Orthorhombic Sn2SbNbO6 from first principles

This crystal was built from Pb2SbNbO6 (Pm; itself made from PbSeO3 by substitution) by replacing Pb by Sn.

Structure relaxed by PBEsol in the program GPAW. Also run on that structure: the hybrid PBE0 (VASP) and r2SCAN (VASP). Relaxed separately: the machine-learned potential MACE-MPA-0.

Computing times, on virtual CPUs of a shared server
Method | k-points | One run
PBEsol (GPAW) | 6×4×6 | 3.4 min on 8 CPUs
r2SCAN (VASP) | 6×4×6 | not given
PBE0 (VASP) | 3×2×3 | not given
MACE-MPA-0 | n/a | under 1 s on 1 CPU
One run is the wall time to compute the 10-atom cell from scratch, at fixed geometry with those k-points, plus any analysis of its bands, orbitals and charges, which differs between methods.

A machine-learned potential finds that this structure, once disturbed, distorts and gains at least 35 meV per atom. The PBE0 k-mesh misses a band edge, which was reached by a step of 0.11 eV along the PBEsol bands.

Property | PBEsol | PBE0 | MACE-MPA-0 | r2SCAN
Band gap (eV) | 1.15 | 2.55 | n/a | 1.38
Formation energy (eV/atom) | −1.694 | n/a | −1.767 | n/a
Volume per atom (Å³) | 16.35 | n/a | 17.49 | n/a

In PBEsol the gap is indirect; the valence edge is mainly O p and Sn s.

At 0 K, MACE-MPA-0 finds it unstable, with imaginary vibration at the zone centre (down to 95i cm⁻¹).

The crystal is orthorhombic (Amm2). Its primitive cell in fractional coordinates:
a, b, c = 3.776, 6.33, 7.097 Å; α, β, γ = 90°, 105.43°, 90°
O 0.0773 0.8067 0.1546
O 0.868 0.2423 0.736
O 0.868 0.7577 0.736
O 0.0773 0.1933 0.1546
O 0.5468 0.5 0.0937
O 0.4777 0 0.9554
Nb 0.9428 0 0.8856
Sb 0.1207 0.5 0.2414
Sn 0.3832 0.5 0.7663
Sn 0.6382 0 0.2764

Nb has 6 O at 1.84 to 2.21 Å; Sn has 5 O at 2.20 to 2.50 Å; Sb has 4 O at 2.03 to 2.14 Å.